Orthorhombic VNb2WC4 from first principles

VNb2WC4 was derived from TaNb2WN4 (Pmm2; itself made from WN by substitution) by replacing N by C, then replacing Ta by V.

Method
The geometry is from PBEsol (VASP, 520 eV cutoff) under symmetry constraints. Values from the machine-learned potential MACE-MPA-0 follow a separate relaxation.

Computing times, on virtual CPUs of a shared server
Method | k-points | One run
PBEsol (VASP) | 12×12×3 | 4 min on 1 CPU
SCAN (VASP) | 12×12×3 | 4.5 min on 2 CPUs
MACE-MPA-0 | n/a | under 1 s on 1 CPU
One run is the wall time to compute the 8-atom cell from scratch, at fixed geometry with those k-points, plus any analysis of its bands, orbitals and charges, which differs between methods.

The density of states is a broadened average over interpolated bands, and can be 20% or more from the value at the Fermi level itself. The formation energy's elemental references include diamond-cubic C.

Structure
{"space_group": "Pmm2 (No. 25)", "abc_angstrom": [2.812, 2.938, 10.172], "angles": [90, 90, 90], "sites": [["C", "1b", 0, 0.5, 0.082], ["C", "1a", 0, 0, 0.3447], ["C", "1b", 0, 0.5, 0.5877], ["C", "1a", 0, 0, 0.8197], ["Nb", "1c", 0.5, 0, 0.9905], ["Nb", "1d", 0.5, 0.5, 0.2549], ["V", "1d", 0.5, 0.5, 0.7458], ["W", "1c", 0.5, 0, 0.5081]]}

Stability
At 0 K, MACE-MPA-0 finds no imaginary vibration in a supercell of 32 atoms.

Properties
Method | Formation energy (eV/atom) | Volume per atom (Å³) | Bulk modulus (GPa) | Density of states at E_F (states/eV per atom)
PBEsol | −0.166 | 10.50 | n/a | 0.67
MACE-MPA-0 | −0.166 | 10.77 | 339 | n/a

It has no band gap in PBEsol, and the states at the Fermi level are mainly Nb d and V d.